Crystal record: ZrRu7 (Fm-3m)

ZrRu7 was modelled from TiIr7 (Fm-3m) by replacing Ti by Zr, then replacing Ir by Ru.

How was it computed?
The geometry is from r2SCAN (VASP, 450 eV cutoff) under symmetry constraints. Values from the machine-learned potential PET-OMat-S follow a separate relaxation.

Computing times, on virtual CPUs of a shared Intel Xeon server
Method | k-points | One run
r2SCAN (VASP) | 8×8×8 | not given
OFR2 (VASP) | 8×8×8 | not given
PET-OMat-S | n/a | under 1 s on 1 CPU
PBEsol+DMFT (w2dynamics) | 12×12×12 | 13 min on 8 CPUs
One run is the wall time to compute the 8-atom cell from scratch, at fixed geometry with those k-points, plus any analysis of its bands, orbitals and charges, which differs between methods. DMFT's k-points and times are for primitive cells, which can have fewer atoms, and one run covers its bands and all the iterations of its loop.

The density of states is a broadened average over interpolated bands, and can be 20% or more from the value at the Fermi level itself.

Where are the atoms?
The crystal is cubic, Fm-3m (No. 225), with a = 7.718 Å. Its sites are Zr 4a (0, 0, 0); Ru 4b (0, 0, 1/2), 24d (0, 1/4, 1/4).

What does the calculation predict?
Property | r2SCAN | PET-OMat-S
Formation energy (eV/atom) | −0.029 | −0.003
Volume per atom (Å³) | 14.37 | 14.59
Bulk modulus (GPa) | 286 | 262
Density of states at E_F (states/eV per atom) | 0.97 | n/a
Shear modulus (GPa) | 142 | 117
Debye temperature from elasticity (K) | 479 | 438

It has no band gap in r2SCAN, and the states at the Fermi level are mainly Ru d. The tight-binding model GFN1-xTB disagrees on the bulk modulus, giving 164 GPa. Dynamical mean-field theory (PBEsol+DMFT in w2dynamics; U = 4.7 eV and J = 0.62 eV on Ru d) describes the paramagnet at 600 K. Such results depend on U and J. The paramagnet is a Fermi liquid. It has a mass enhancement of 1.2 and no large unscreened d moment.

What is known of its stability?
At 0 K, PBEsol in the program VASP finds no imaginary vibration at the zone centre.